Computed properties of La2GaSi3 (Pmm2)

La2GaSi3 was built from Sr2GaSi3 (Pmm2) by replacing Sr by La.

Method
Our DFT code relaxed the cell in r2SCAN, with our DFT code's soft PAW datasets, plane waves to 500 eV, Gaussian smearing of 0.1 eV. A copy was also relaxed with the hybrid HSE06 (our DFT code).

Computing times, on virtual CPUs of a shared AMD EPYC server
Method | k-points | One run
r2SCAN (our DFT code) | 9×8×5 | 85 s on 1 CPU
r2SCAN (VASP) | 9×8×5 | not given
r2SCAN+SOC (our DFT code) | 9×8×5 | 2.6 min on 1 CPU
mBEEF (VASP) | 9×8×5 | not given
HSE06 (our DFT code) | 7×7×4 | 2.2 min on 2 CPUs
HISS+SOC (our DFT code) | 7×7×4 | 3.6 min on 12 CPUs
One run is the wall time to compute the 6-atom cell from scratch, at fixed geometry with those k-points, plus any analysis of its bands, orbitals and charges, which differs between methods.

The plasma energy is the unscreened one, from the bands' slopes on the Fermi surface, which was sampled on a fine grid of its own, and not on the k-mesh. It is not the plasmon's energy, which is shifted by transitions between bands. Among metals that have been measured, Drude fits to optical data mostly come within 10% of such values for simple and noble metals. They are up to about 40% lower for transition metals and their compounds, and lower still for strongly correlated ones. The mean over directions is a root mean square. The product ρλ of resistivity and mean free path follows from the Fermi surface alone, which was sampled on a fine grid of its own, and not on the k-mesh. It assumes one mean free path λ for all electrons, and gives neither ρ nor λ by itself. The smaller it is, the less resistivity a thin film's or wire's surfaces add. As a guide to real films it is rough: among metals that have been measured, fits to resistivity against thickness match it for some, and are larger for most, at times tenfold. The mean over directions is a harmonic one. HSE06 tends to make a metal's bands too wide and its moments too large, so a GGA is often nearer to measurement.

Structure
The crystal is orthorhombic, Pmm2 (No. 25), with a = 4.208 Å, b = 4.454 Å, c = 7.082 Å. Its sites are Si 1b (0, 1/2, 0.319), 1d (1/2, 1/2, 0.166), 1d (1/2, 1/2, 0.832); Ga 1b (0, 1/2, 0.660); La 1a (0, 0, 0.999), 1c (1/2, 0, 0.488).

Stability
At 0 K, PBEsol in our DFT code finds no imaginary vibration in a supercell of 108 atoms, though HSE06 finds it unstable, with imaginary vibration at the zone centre (down to 61i cm⁻¹).

Properties
Property | Method and value
Formation energy (eV/atom) | r2SCAN gives −0.732, HSE06 gives −0.733
Volume per atom (Å³) | r2SCAN gives 22.12, HSE06 gives 21.92
Drude plasma energy (mean over directions), in eV | r2SCAN gives 4.55
Resistivity times mean free path, ρλ (mean over directions), in 10⁻¹⁶ Ω m² | r2SCAN gives 15.3

It has no band gap in r2SCAN. It has none in HSE06 or HISS+SOC either.